Relaxed structures from a DFT study of Na on Li's site in LiNbO3 (R3c)

They can include metastable forms and reference structures, such as a clean host or a free molecule. Learned potentials proposed many of the starting structures, and made any amorphous part.

A periodic cell (Li15NaNb16O48), relaxed in r2SCAN:
80
Lattice="-5.1376 -8.8986 0 -10.2753 0 0 -5.1376 -2.9662 -9.2559" pbc="T T T"
Li -12.836 -7.402 -9.235
Li -7.708 -7.41 -9.239
Li -10.271 -2.977 -9.239
Nb -17.949 -10.368 -8.544
Nb -12.868 -10.356 -8.545
Nb -15.418 -5.965 -8.545
Nb -10.272 -5.932 -8.536
O -9.348 -10.56 -7.659
O -14.539 -10.547 -7.665
O -17.273 -8.827 -7.662
O -12.151 -8.834 -7.655
O -14.423 -7.319 -7.661
O -9.287 -7.302 -7.659
O -11.955 -6.109 -7.665
O -6.822 -6.112 -7.659
O -14.749 -4.417 -7.665
O -9.584 -4.39 -7.662
O -11.851 -2.851 -7.656
O -6.731 -2.813 -7.663
Li -10.268 -8.915 -6.959
Li -15.411 -8.896 -6.919
Li -12.857 -4.46 -6.936
Li -7.699 -4.441 -6.938
Nb -12.84 -7.419 -6.229
Nb -7.7 -7.411 -6.23
Nb -10.28 -2.963 -6.232
Nb -5.137 -2.964 -6.244
O -10.95 -10.316 -5.374
O -8.683 -8.786 -5.355
O -13.541 -5.88 -5.362
O -8.399 -5.871 -5.357
O -11.266 -4.336 -5.354
O -6.141 -4.321 -5.371
O -13.74 -3.154 -5.365
O -8.602 -3.127 -5.353
O -16.1 -10.328 -5.342
O -13.83 -8.779 -5.341
O -16.308 -7.587 -5.336
O -11.164 -7.579 -5.344
Li -12.818 -10.37 -4.626
Li -10.271 -5.931 -4.616
Li -5.151 -5.916 -4.623
Li -12.845 -1.503 -4.625
Nb -15.41 -8.898 -3.908
Nb -10.262 -8.89 -3.937
Nb -12.839 -4.462 -3.935
Nb -7.718 -4.445 -3.935
O -11.939 -9.093 -3.076
O -6.713 -5.797 -3.069
O -4.256 -4.624 -3.059
O -12.178 -2.916 -3.067
O -7.007 -2.907 -3.053
O -4.153 -1.376 -3.052
O -6.803 -9.081 -3.015
O -14.732 -7.371 -3.007
O -9.574 -7.362 -3.039
O -11.864 -5.826 -3.041
O -9.391 -4.614 -3.049
O -9.292 -1.355 -3.006
Li -12.837 -7.451 -2.292
Li -7.681 -7.404 -2.287
Li -10.305 -2.955 -2.293
Li -5.138 -2.977 -2.302
Nb -10.273 -5.931 -1.617
Nb -5.135 -5.887 -1.62
Nb -7.666 -1.506 -1.623
Nb -2.611 -1.501 -1.622
O -13.373 -8.813 -0.771
O -6.226 -7.184 -0.769
O -11.227 -1.802 -0.763
O -8.379 -8.854 -0.712
O -11.235 -7.286 -0.712
O -13.763 -6.112 -0.701
O -8.619 -6.08 -0.705
O -10.971 -4.419 -0.714
O -5.836 -4.362 -0.732
O -3.581 -2.873 -0.73
O -8.692 -2.823 -0.707
O -6.001 -1.664 -0.724
Na -15.41 -8.901 -0.103

A periodic cell (Li15NaNb16O48, charge +4), relaxed in r2SCAN:
80
Lattice="-5.1376 -8.8986 0 -10.2753 0 0 -5.1376 -2.9662 -9.2559" pbc="T T T"
Li -12.867 -7.438 -9.182
Li -7.713 -7.29 -9.21
Na -5.373 -3.011 -9.137
Nb -17.983 -10.287 -8.487
Nb -15.438 -5.973 -8.499
Nb -10.318 -5.916 -8.505
Nb -13.068 -10.343 -8.381
O -9.408 -10.559 -7.676
O -12.148 -8.843 -7.697
O -9.595 -4.314 -7.678
O -11.932 -2.844 -7.707
O -14.706 -10.464 -7.551
O -17.294 -8.819 -7.588
O -14.405 -7.314 -7.647
O -9.303 -7.231 -7.621
O -11.982 -6.093 -7.628
O -6.843 -6.127 -7.617
O -14.818 -4.418 -7.607
O -6.837 -2.752 -7.533
Li -12.933 -4.423 -7.042
Li -10.301 -8.886 -6.939
Li -15.45 -8.781 -6.924
Li -7.683 -4.458 -6.939
Nb -10.265 -3.066 -6.258
Nb -12.859 -7.411 -6.2
Nb -7.726 -7.42 -6.194
Nb -5.166 -2.952 -6.181
O -13.883 -8.795 -5.357
O -8.725 -8.779 -5.357
O -11.27 -4.416 -5.362
O -13.752 -3.177 -5.351
O -16.218 -10.404 -5.319
O -10.966 -10.314 -5.316
O -16.313 -7.603 -5.302
O -11.184 -7.596 -5.336
O -8.403 -5.876 -5.264
O -6.18 -4.316 -5.299
O -8.686 -3.17 -5.273
O -13.564 -5.927 -5.244
Li -15.45 -5.915 -4.933
Li -12.841 -10.376 -4.688
Li -10.272 -6.005 -4.564
Li -2.711 -1.514 -4.627
Nb -15.517 -9.13 -4.07
Nb -12.712 -4.423 -3.994
Nb -10.293 -8.88 -3.926
Nb -7.708 -4.585 -3.884
O -12.175 -2.888 -3.057
O -9.291 -1.418 -3.077
O -11.958 -9.122 -3.05
O -6.792 -9.026 -3.01
O -9.638 -7.336 -3.024
O -11.832 -5.757 -2.993
O -4.234 -4.483 -3.025
O -6.976 -2.965 -3.004
O -4.11 -1.303 -3.028
O -14.539 -7.431 -2.939
O -6.668 -5.895 -2.903
O -9.338 -4.632 -2.95
Li -7.807 -7.464 -2.37
Li -12.565 -7.434 -2.377
Li -5.087 -2.79 -2.322
Li -10.314 -2.997 -2.22
Nb -4.959 -5.596 -1.759
Nb -7.678 -1.668 -1.766
O -14.893 -8.089 -1.665
Nb -2.58 -1.473 -1.614
Nb -10.255 -5.948 -1.546
O -13.7 -8.6 -1.018
O -11.224 -1.861 -0.754
O -8.099 -8.72 -0.675
O -11.325 -7.308 -0.723
O -8.547 -6.163 -0.69
O -5.855 -4.375 -0.676
O -8.731 -2.787 -0.691
O -3.664 -2.757 -0.727
O -6.133 -1.614 -0.685
O -13.776 -5.982 -0.645
O -10.956 -4.456 -0.647
Li -5.298 -0.018 -0.017

A periodic cell (Li15NaNb16O48, charge -1, atomic moments summing to 0.9 μB), relaxed in r2SCAN:
80
Lattice="-5.1376 -8.8986 0 -10.2753 0 0 -5.1376 -2.9662 -9.2559" pbc="T T T"
Li -12.823 -7.421 -9.235
Li -7.716 -7.394 -9.245
Li -10.259 -2.987 -9.235
Nb -12.857 -10.392 -8.592
Nb -10.263 -5.974 -8.583
Nb -17.945 -10.365 -8.542
Nb -15.417 -5.96 -8.546
O -9.35 -10.56 -7.668
O -14.552 -10.534 -7.655
O -17.264 -8.833 -7.652
O -14.433 -7.317 -7.662
O -9.28 -7.323 -7.659
O -11.964 -6.091 -7.653
O -6.823 -6.112 -7.657
O -14.742 -4.415 -7.668
O -11.861 -2.852 -7.655
O -6.725 -2.834 -7.663
O -12.191 -8.859 -7.608
O -9.619 -4.413 -7.626
Li -10.277 -8.921 -6.951
Li -7.715 -4.446 -6.954
Li -15.397 -8.901 -6.906
Li -12.847 -4.454 -6.933
Nb -12.802 -7.414 -6.276
Nb -10.237 -2.958 -6.281
Nb -7.706 -7.411 -6.228
Nb -5.147 -2.965 -6.248
O -10.954 -10.315 -5.374
O -8.683 -8.795 -5.353
O -13.555 -5.876 -5.352
O -8.406 -5.872 -5.353
O -6.135 -4.331 -5.369
O -13.749 -3.148 -5.373
O -8.581 -3.123 -5.354
O -16.106 -10.327 -5.328
O -13.837 -8.721 -5.297
O -16.32 -7.581 -5.331
O -11.145 -7.575 -5.345
O -11.268 -4.29 -5.32
Li -12.824 -10.351 -4.638
Li -10.275 -5.909 -4.63
Li -5.143 -5.927 -4.623
Li -12.836 -1.517 -4.624
Nb -15.4 -8.94 -3.952
Nb -12.829 -4.496 -3.985
Nb -10.263 -8.884 -3.934
Nb -7.715 -4.438 -3.934
O -11.941 -9.091 -3.076
O -6.72 -5.796 -3.072
O -4.166 -1.374 -3.052
O -6.812 -9.061 -2.997
O -14.771 -7.396 -2.957
O -9.565 -7.363 -3.033
O -11.86 -5.844 -3.044
O -9.39 -4.612 -3.046
O -4.262 -4.604 -3.048
O -12.216 -2.931 -3.039
O -6.995 -2.909 -3.048
O -9.285 -1.377 -3.008
Li -12.849 -7.458 -2.305
Li -7.667 -7.399 -2.286
Li -10.32 -2.966 -2.308
Li -5.122 -2.973 -2.29
Nb -5.089 -5.888 -1.671
Nb -2.572 -1.497 -1.67
Nb -10.285 -5.931 -1.617
Nb -7.67 -1.51 -1.622
O -13.377 -8.817 -0.77
O -11.207 -1.8 -0.764
O -8.388 -8.855 -0.699
O -11.234 -7.299 -0.709
O -6.238 -7.119 -0.726
O -13.739 -6.108 -0.702
O -8.639 -6.073 -0.702
O -10.982 -4.419 -0.714
O -5.839 -4.361 -0.718
O -8.686 -2.836 -0.705
O -3.578 -2.823 -0.691
O -6.008 -1.657 -0.727
Na -15.416 -8.876 -0.134

A periodic cell (Li15NaNb16O48, charge +3, atomic moments summing to 0.9 μB), relaxed in r2SCAN:
80
Lattice="-5.1376 -8.8986 0 -10.2753 0 0 -5.1376 -2.9662 -9.2559" pbc="T T T"
Li -12.896 -7.431 -9.184
Li -7.686 -7.382 -9.184
Nb -17.975 -10.375 -8.504
Nb -15.423 -5.96 -8.517
Nb -10.313 -5.926 -8.502
Nb -13.044 -10.359 -8.405
O -12.161 -8.851 -7.673
O -17.317 -8.821 -7.651
O -9.549 -4.336 -7.678
O -9.384 -10.549 -7.645
O -14.4 -7.313 -7.637
O -9.302 -7.258 -7.636
O -11.959 -6.084 -7.593
O -6.82 -6.139 -7.633
O -14.787 -4.42 -7.621
O -11.861 -2.867 -7.647
O -6.771 -2.767 -7.616
O -14.654 -10.487 -7.541
Li -15.482 -8.798 -6.99
Li -12.932 -4.432 -6.989
Li -10.292 -8.892 -6.929
Li -7.636 -4.474 -6.934
Nb -10.252 -3.116 -6.274
Nb -12.868 -7.422 -6.189
Nb -7.734 -7.419 -6.201
Nb -5.155 -2.945 -6.209
O -8.729 -8.781 -5.352
O -13.743 -3.193 -5.364
O -16.228 -10.449 -5.35
O -10.96 -10.318 -5.319
O -13.877 -8.794 -5.301
O -16.314 -7.644 -5.316
O -11.183 -7.595 -5.338
O -8.375 -5.87 -5.308
O -11.247 -4.431 -5.33
O -6.178 -4.311 -5.343
O -8.653 -3.125 -5.294
O -13.571 -5.929 -5.248
Li -15.484 -5.934 -4.912
Li -10.219 -6.003 -4.568
Li -7.67 -1.477 -4.578
Li -2.731 -1.524 -4.627
Nb -15.536 -9.203 -4.112
Nb -12.721 -4.447 -3.969
Nb -10.304 -8.875 -3.919
Nb -7.7 -4.446 -3.887
O -6.846 -9.08 -3.071
O -12.157 -2.904 -3.058
O -11.961 -9.099 -3.038
O -14.722 -7.42 -2.965
O -9.618 -7.329 -3.04
O -11.882 -5.795 -2.964
O -9.368 -4.639 -3.007
O -4.242 -4.431 -3.036
O -7.02 -2.905 -3.021
O -9.315 -1.375 -3.004
O -4.126 -1.308 -3.02
O -6.67 -5.802 -2.949
Li -7.762 -7.44 -2.428
Li -5.169 -2.734 -2.323
Li -12.684 -7.465 -2.188
Li -10.282 -3.006 -2.22
O -5.216 -7.655 -1.851
Nb -5.02 -5.531 -1.743
Nb -10.226 -5.939 -1.57
Nb -7.717 -1.501 -1.588
Nb -2.587 -1.505 -1.606
O -11.215 -1.836 -0.757
O -13.397 -8.801 -0.736
O -8.155 -8.747 -0.704
O -11.237 -7.277 -0.683
O -8.507 -6.162 -0.706
O -13.813 -6.077 -0.702
O -10.933 -4.443 -0.679
O -8.706 -2.837 -0.685
O -3.615 -2.831 -0.72
O -6.029 -1.685 -0.71
O -5.907 -4.366 -0.622
Na -5.211 -8.891 -0.03
Li -5.257 -0.035 -0.039

A periodic cell (Li15NaNb16O48, charge +3, atomic moments summing to 0.9 μB), relaxed in r2SCAN:
80
Lattice="-5.1376 -8.8986 0 -10.2753 0 0 -5.1376 -2.9662 -9.2559" pbc="T T T"
Li -12.837 -7.424 -9.207
Li -7.675 -7.355 -9.204
O -10.597 -9.974 -9.126
Nb -17.678 -10.351 -8.781
Nb -15.43 -5.948 -8.524
Nb -10.331 -5.942 -8.513
Nb -12.953 -10.384 -8.431
O -9.674 -10.296 -8.178
O -17.351 -8.856 -7.668
O -9.642 -4.35 -7.694
O -14.801 -4.304 -7.748
O -14.605 -10.529 -7.618
O -12.249 -8.83 -7.597
O -14.453 -7.294 -7.615
O -9.318 -7.278 -7.627
O -12.004 -6.101 -7.639
O -6.833 -6.128 -7.647
O -11.929 -2.799 -7.634
O -6.799 -2.847 -7.591
Li -7.795 -4.502 -6.97
Li -12.921 -4.393 -7.04
Li -15.468 -8.857 -6.863
Li -10.392 -8.761 -6.812
Nb -12.9 -7.4 -6.201
Nb -7.731 -7.431 -6.228
Nb -5.227 -3.068 -6.218
Nb -10.273 -2.977 -6.209
O -13.76 -3.146 -5.477
O -10.926 -10.327 -5.434
O -8.731 -8.808 -5.387
O -11.258 -4.4 -5.37
O -16.11 -10.355 -5.313
O -13.865 -8.758 -5.28
O -16.335 -7.63 -5.33
O -11.203 -7.589 -5.348
O -13.606 -5.873 -5.289
O -8.369 -5.877 -5.311
O -6.112 -4.392 -5.276
O -8.626 -3.168 -5.333
Li -15.446 -6.011 -4.677
Li -10.244 -5.999 -4.659
Li -2.619 -1.516 -4.699
Li -12.827 -10.384 -4.639
Nb -10.296 -8.904 -3.953
Nb -12.727 -4.466 -4.028
Nb -15.451 -8.935 -3.913
Nb -7.683 -4.504 -3.884
O -11.968 -9.124 -3.105
O -9.605 -7.356 -3.08
O -4.235 -4.501 -3.06
O -12.206 -2.893 -3.126
O -7.027 -2.917 -3.059
O -6.822 -9.09 -3.001
O -11.84 -5.781 -3.015
O -9.386 -4.604 -3.004
O -4.175 -1.355 -3.031
O -9.334 -1.347 -2.953
O -14.857 -7.383 -2.859
O -6.717 -5.818 -2.919
Li -12.844 -7.472 -2.449
Li -7.774 -7.474 -2.423
Li -10.316 -2.951 -2.305
Li -5.179 -2.86 -2.312
Nb -4.885 -5.676 -1.764
Nb -10.133 -5.884 -1.653
Nb -2.641 -1.568 -1.659
Nb -7.68 -1.535 -1.632
O -13.357 -8.785 -0.796
O -8.467 -6.177 -0.752
O -13.548 -6.025 -0.849
O -11.271 -1.986 -0.811
O -8.138 -8.799 -0.709
O -11.068 -7.377 -0.719
O -5.844 -4.457 -0.667
O -3.636 -2.862 -0.722
O -8.7 -2.821 -0.683
O -6.013 -1.711 -0.743
Na -15.477 -9.035 -0.556
O -10.899 -4.528 -0.629
Li -5.017 -0.138 -0.056

A periodic cell (Li15NaNb16O48, charge +2), relaxed in r2SCAN:
80
Lattice="-5.1376 -8.8986 0 -10.2753 0 0 -5.1376 -2.9662 -9.2559" pbc="T T T"
Li -7.899 -7.489 -9.209
Li -12.822 -7.377 -9.175
Li -10.177 -3.029 -9.198
Nb -15.573 -6.212 -8.796
Nb -17.722 -10.403 -8.699
Nb -12.825 -10.36 -8.486
Nb -10.284 -5.895 -8.524
O -19.525 -11.173 -7.822
O -17.339 -8.873 -7.661
O -9.275 -7.276 -7.663
O -14.427 -7.218 -7.657
O -14.437 -3.793 -7.74
O -11.769 -2.863 -7.671
O -14.52 -10.533 -7.638
O -12.171 -8.797 -7.63
O -11.955 -6.08 -7.642
O -6.783 -6.072 -7.63
O -9.567 -4.379 -7.647
O -6.718 -2.812 -7.592
Li -7.708 -4.441 -6.964
Li -15.403 -8.893 -6.868
Li -12.736 -4.403 -6.889
Li -10.371 -8.687 -6.832
Nb -12.883 -7.357 -6.216
Nb -7.712 -7.397 -6.225
Nb -10.257 -2.942 -6.212
Nb -5.183 -2.99 -6.1
O -10.957 -10.241 -5.417
O -8.714 -8.79 -5.398
O -13.574 -5.809 -5.364
O -16.093 -10.314 -5.338
O -13.856 -8.734 -5.344
O -16.325 -7.599 -5.34
O -11.186 -7.553 -5.341
O -8.418 -5.874 -5.325
O -6.129 -4.41 -5.336
O -11.293 -4.295 -5.338
O -8.575 -3.139 -5.336
O -13.802 -3.092 -5.217
Li -10.319 -5.901 -4.747
Li -17.96 -10.373 -4.62
Li -12.871 -10.336 -4.642
Li -5.146 -5.968 -4.578
Nb -10.274 -8.915 -3.969
Nb -15.421 -8.887 -3.91
Nb -12.842 -4.457 -3.888
Nb -7.719 -4.457 -3.929
O -11.928 -9.113 -3.118
O -9.514 -7.36 -3.053
O -6.993 -2.919 -3.057
O -6.802 -9.103 -2.999
O -14.774 -7.36 -2.987
O -11.866 -5.852 -3.033
O -6.742 -5.795 -3.034
O -9.416 -4.576 -3.001
O -4.247 -4.644 -2.987
O -12.172 -2.919 -3.033
O -4.163 -1.357 -3.039
O -9.271 -1.34 -3.024
Li -10.314 -2.871 -2.465
Li -12.877 -7.483 -2.424
Li -7.612 -7.457 -2.284
Li -5.132 -2.985 -2.265
Nb -10.152 -6.014 -1.765
Nb -5.169 -5.866 -1.588
Nb -7.648 -1.535 -1.639
Nb -2.654 -1.505 -1.616
O -13.299 -8.798 -0.888
O -11.239 -1.843 -0.769
O -8.349 -8.853 -0.684
O -11.151 -7.349 -0.734
O -6.287 -7.153 -0.749
O -8.655 -6.045 -0.67
O -11.103 -4.555 -0.68
O -5.856 -4.349 -0.702
O -3.599 -2.885 -0.727
O -8.739 -2.784 -0.661
O -5.987 -1.667 -0.728
O -13.849 -6.205 -0.577
Na -15.403 -8.909 -0.401

A periodic cell (Li15NaNb16O48, charge +2), relaxed in r2SCAN:
80
Lattice="-5.1376 -8.8986 0 -10.2753 0 0 -5.1376 -2.9662 -9.2559" pbc="T T T"
Li -12.837 -7.422 -9.218
Li -7.672 -7.345 -9.21
Nb -17.831 -10.349 -8.711
Nb -12.889 -10.379 -8.46
Nb -15.422 -5.964 -8.528
Nb -10.33 -5.922 -8.519
O -9.673 -10.295 -8.188
O -17.34 -8.841 -7.665
O -14.774 -4.34 -7.73
O -9.647 -4.335 -7.692
O -14.555 -10.544 -7.633
O -12.249 -8.809 -7.602
O -14.452 -7.306 -7.617
O -9.309 -7.246 -7.629
O -11.999 -6.089 -7.64
O -6.826 -6.118 -7.647
O -6.802 -2.876 -7.593
O -11.957 -2.779 -7.613
Li -7.798 -4.499 -6.96
Li -12.91 -4.403 -7.007
Li -15.455 -8.881 -6.884
Li -10.347 -8.815 -6.922
Nb -12.881 -7.411 -6.199
Nb -7.716 -7.431 -6.23
Nb -5.221 -3.061 -6.243
Nb -10.274 -2.968 -6.21
O -13.767 -3.144 -5.457
O -10.927 -10.326 -5.444
O -8.711 -8.811 -5.39
O -11.183 -7.586 -5.358
O -11.27 -4.373 -5.362
O -16.101 -10.336 -5.329
O -13.853 -8.766 -5.286
O -16.325 -7.61 -5.326
O -13.595 -5.873 -5.304
O -8.369 -5.877 -5.311
O -6.107 -4.377 -5.282
O -8.629 -3.173 -5.321
Li -12.87 -1.521 -4.687
Li -15.43 -5.99 -4.639
Li -10.254 -5.98 -4.649
Li -7.69 -1.499 -4.646
Nb -10.291 -8.921 -3.972
Nb -12.773 -4.47 -3.999
Nb -15.434 -8.917 -3.9
Nb -7.696 -4.51 -3.879
O -11.965 -9.127 -3.129
O -9.616 -7.374 -3.068
O -12.203 -2.895 -3.124
O -7.016 -2.92 -3.068
O -6.82 -9.084 -3.011
O -11.841 -5.786 -3.016
O -9.381 -4.623 -2.997
O -4.237 -4.566 -3.029
O -9.333 -1.356 -2.96
O -4.173 -1.37 -3.042
O -14.823 -7.381 -2.893
O -6.727 -5.833 -2.913
Li -12.837 -7.467 -2.418
Li -7.787 -7.481 -2.42
Li -10.314 -2.962 -2.308
Li -5.163 -2.91 -2.306
Nb -4.956 -5.737 -1.669
Nb -2.632 -1.554 -1.656
Nb -10.179 -5.928 -1.625
Nb -7.662 -1.536 -1.643
O -13.332 -8.787 -0.835
O -8.483 -6.182 -0.756
O -13.574 -5.989 -0.834
O -11.266 -1.972 -0.808
O -8.166 -8.801 -0.723
O -11.161 -7.333 -0.684
O -5.855 -4.367 -0.709
O -8.687 -2.815 -0.684
O -3.622 -2.849 -0.715
O -5.997 -1.665 -0.745
O -10.895 -4.511 -0.641
Na -10.276 -0.165 -0.472
O -5.518 -7.056 -0.004
Li -5.043 -0.074 -0.032

A periodic cell (Li37NaNb38O114), relaxed in r2SCAN:
190
Lattice="7.7065 10.3818 4.6279 12.8441 -1.4831 -4.6279 -5.1376 11.8649 -4.6279" pbc="T T T"
O 8.375 8.923 -7.651
O 6.109 10.529 -7.65
O 8.632 11.689 -7.649
Li 5.139 8.898 -6.935
Li 10.272 8.893 -6.933
Li 7.707 13.34 -6.944
Nb 10.278 5.929 -6.233
Nb 2.565 10.377 -6.233
Nb 7.706 10.379 -6.227
Nb 10.273 14.832 -6.233
O 12.154 3.065 -5.368
O 9.28 4.568 -5.358
O 6.814 5.755 -5.358
O 11.952 5.765 -5.354
O 4.453 7.469 -5.352
O 9.591 7.471 -5.36
O 1.584 9.01 -5.356
O 6.709 9.018 -5.355
O 11.853 9.018 -5.351
O -0.854 10.187 -5.367
O 4.243 10.204 -5.357
O 9.382 10.199 -5.354
O 1.886 11.922 -5.359
O 7.024 11.922 -5.354
O 12.158 11.921 -5.36
O 4.145 13.465 -5.36
O 9.284 13.466 -5.356
O 11.95 14.651 -5.356
O 9.58 16.366 -5.356
O 11.816 17.89 -5.367
O 6.81 14.656 -5.348
Li 10.274 2.975 -4.616
Li 2.571 7.41 -4.614
Li 7.707 7.416 -4.616
Li 12.848 7.419 -4.614
Li 0.008 11.861 -4.617
Li 5.138 11.863 -4.615
Li 10.275 11.862 -4.615
Li 7.702 16.315 -4.613
Li 12.838 16.308 -4.617
Nb 10.247 0.017 -3.911
Nb 7.709 4.45 -3.921
Nb 12.842 4.452 -3.917
Nb 0.004 8.895 -3.917
Nb 5.136 8.9 -3.917
Nb 10.273 8.894 -3.916
Nb 2.569 13.342 -3.922
Nb 7.709 13.345 -3.917
Nb 12.839 13.348 -3.921
Nb -2.539 13.361 -3.911
Nb 10.271 17.792 -3.916
Nb 15.409 17.762 -3.911
O 6.027 4.277 -3.054
O 13.829 11.978 -3.054
O 16.296 13.166 -3.05
O 3.261 14.884 -3.054
O 0.996 16.427 -3.05
O 8.571 -0.169 -3.047
O 5.824 1.545 -3.05
O 10.959 1.549 -3.039
O 3.558 3.084 -3.041
O 8.7 3.088 -3.044
O 13.834 3.085 -3.045
O 11.165 4.273 -3.04
O 3.255 5.986 -3.046
O 8.391 5.991 -3.044
O 13.527 5.995 -3.046
O 0.999 7.531 -3.047
O 6.133 7.538 -3.044
O 11.268 7.533 -3.044
O -1.676 8.718 -3.045
O 3.459 8.718 -3.045
O 8.595 8.718 -3.042
O 13.736 8.72 -3.046
O 0.689 10.436 -3.04
O 5.823 10.439 -3.041
O 10.955 10.437 -3.044
O 16.099 10.436 -3.041
O -1.566 11.979 -3.039
O 3.563 11.982 -3.044
O 8.7 11.981 -3.042
O 0.894 13.164 -3.044
O 6.031 13.162 -3.045
O 11.164 13.166 -3.044
O -1.86 14.903 -3.047
O 8.391 14.887 -3.045
O 13.525 14.886 -3.044
O 6.126 16.432 -3.046
O 11.264 16.429 -3.039
O 16.407 16.404 -3.046
O 3.461 17.618 -3.042
O 8.592 17.611 -3.046
O 13.726 17.609 -3.038
O 10.959 19.334 -3.045
Li 7.701 1.49 -2.299
Li 0 5.949 -2.306
Li 5.139 5.936 -2.308
Li 10.274 5.933 -2.301
Li 15.397 5.921 -2.306
Li 2.573 10.38 -2.302
Li 7.707 10.38 -2.296
Li 12.839 10.379 -2.309
Li 0.01 14.829 -2.299
Li 5.141 14.825 -2.309
Li 10.273 14.826 -2.302
Li 15.408 14.821 -2.299
Li 7.723 19.27 -2.306
Nb 0.001 3.016 -1.626
Nb 5.15 2.977 -1.612
Nb 10.275 2.965 -1.603
Nb 2.568 7.415 -1.604
Nb 7.704 7.414 -1.602
Nb 12.842 7.413 -1.603
Nb 17.935 7.389 -1.627
Nb 0 11.861 -1.603
Nb 5.138 11.864 -1.602
Nb 10.274 11.861 -1.602
Nb 15.395 11.87 -1.612
Nb 2.571 16.295 -1.612
Nb 7.707 16.312 -1.604
Nb 12.842 16.312 -1.602
Nb 5.18 20.735 -1.627
O 2.045 0.084 -0.774
O 19.454 10.627 -0.771
O 1.616 20.434 -0.77
O 4.178 1.628 -0.709
O 1.652 2.785 -0.708
O 6.824 2.791 -0.733
O 4.447 4.515 -0.743
O 9.591 4.512 -0.728
O 6.712 6.047 -0.736
O 11.847 6.05 -0.732
O 1.574 6.054 -0.729
O 4.245 7.234 -0.738
O 9.382 7.239 -0.728
O 14.518 7.235 -0.728
O 17.312 8.939 -0.715
O 1.885 8.959 -0.734
O 7.024 8.956 -0.724
O 12.163 8.957 -0.74
O 4.145 10.499 -0.729
O 9.28 10.501 -0.722
O 14.415 10.491 -0.742
O 1.681 11.684 -0.726
O 6.813 11.685 -0.722
O 11.955 11.688 -0.736
O 17.048 11.704 -0.707
O 4.45 13.408 -0.738
O 9.589 13.404 -0.73
O 14.719 13.412 -0.735
O 1.573 14.938 -0.734
O 11.845 14.945 -0.727
O 6.709 14.952 -0.739
O 4.254 16.137 -0.741
O 9.385 16.133 -0.731
O 1.89 17.812 -0.711
O 7.025 17.853 -0.73
O 4.152 19.422 -0.711
Li 2.565 4.451 0.011
Li 7.708 4.45 0.01
Li 5.137 8.895 0.005
Li 10.28 8.898 0.004
Li 15.414 8.893 0.01
Li 2.57 13.346 0.01
Li 12.842 13.347 0.01
Li 7.705 13.351 0.004
Li 5.142 17.799 0.011
Nb 5.13 5.919 0.7
Nb 10.27 5.924 0.706
Nb 2.564 10.387 0.706
Nb 7.706 10.38 0.717
Nb 12.857 10.38 0.7
Nb 5.13 14.841 0.7
Nb 10.282 14.829 0.706
O 3.454 5.751 1.581
O 5.809 7.467 1.555
O 10.978 7.471 1.572
O 3.55 9 1.571
O 8.695 9.022 1.606
O 13.84 9.012 1.58
O 6.034 10.2 1.605
O 11.176 10.191 1.554
O 8.387 11.916 1.606
O 6.132 13.48 1.555
O 8.588 14.667 1.571
O 5.824 16.375 1.581
Li 7.68 7.415 2.331
Li 10.29 11.838 2.332
Li 5.151 11.884 2.336
Na 7.707 10.381 4.526
